Relaxed structures: SrAuCuSi2

In SrAuCuSi2, one Cu atom in 5 was replaced by Ni or Zn. All runs used one cell of 25 atoms, in which the atoms and the lattice relaxed.

Ni substituting for Cu in SrAuCuSi2 (I-4m2), 1 in 5, relaxed in r2SCAN:
{"group": "I-4", "cell": {"a": 9.572, "c": 10.077}, "sites": [["Au", "2a", 0, 0, 0], ["Au", "8g", 0.101, 0.3006, 0.4988], ["Cu", "8g", 0.1024, 0.3002, 0.9997], ["Ni", "2b", 0, 0, 0.5], ["Si", "4f", 0, 0.5, 0.6306], ["Si", "8g", 0.0956, 0.8088, 0.3726], ["Si", "8g", 0.0985, 0.8007, 0.1322], ["Sr", "2c", 0, 0.5, 0.25], ["Sr", "8g", 0.101, 0.7982, 0.751]]}

Ni substituting for Cu in SrAuCuSi2 (I-4m2), 1 in 5, relaxed in PBEsol:
{"group": "I-4", "cell": {"a": 9.479, "c": 10.031}, "sites": [["Au", "2a", 0, 0, 0], ["Au", "8g", 0.1007, 0.3004, 0.499], ["Cu", "8g", 0.1025, 0.3002, 0.0001], ["Ni", "2b", 0, 0, 0.5], ["Si", "4f", 0, 0.5, 0.6304], ["Si", "8g", 0.0958, 0.8085, 0.3723], ["Si", "8g", 0.0986, 0.8004, 0.1319], ["Sr", "2c", 0, 0.5, 0.25], ["Sr", "8g", 0.1009, 0.7984, 0.7509]]}

Zn substituting for Cu in SrAuCuSi2 (I-4m2), 1 in 5, relaxed in r2SCAN:
{"group": "I-4", "cell": {"a": 9.568, "c": 10.208}, "sites": [["Au", "2a", 0, 0, 0], ["Au", "8g", 0.0999, 0.3015, 0.5002], ["Cu", "8g", 0.0994, 0.3007, 0.9997], ["Si", "4f", 0, 0.5, 0.6326], ["Si", "8g", 0.1004, 0.8002, 0.1306], ["Si", "8g", 0.1027, 0.7949, 0.3655], ["Sr", "2c", 0, 0.5, 0.25], ["Sr", "8g", 0.0994, 0.8003, 0.7505], ["Zn", "2b", 0, 0, 0.5]]}

Zn substituting for Cu in SrAuCuSi2 (I-4m2), 1 in 5, relaxed in PBEsol:
{"group": "I-4", "cell": {"a": 9.473, "c": 10.159}, "sites": [["Au", "2a", 0, 0, 0], ["Au", "8g", 0.0996, 0.3008, 0.5003], ["Cu", "8g", 0.0991, 0.3006, 0.9995], ["Si", "4f", 0, 0.5, 0.6323], ["Si", "8g", 0.1006, 0.8001, 0.1302], ["Si", "8g", 0.1031, 0.7942, 0.3655], ["Sr", "2c", 0, 0.5, 0.25], ["Sr", "8g", 0.0993, 0.8004, 0.7505], ["Zn", "2b", 0, 0, 0.5]]}
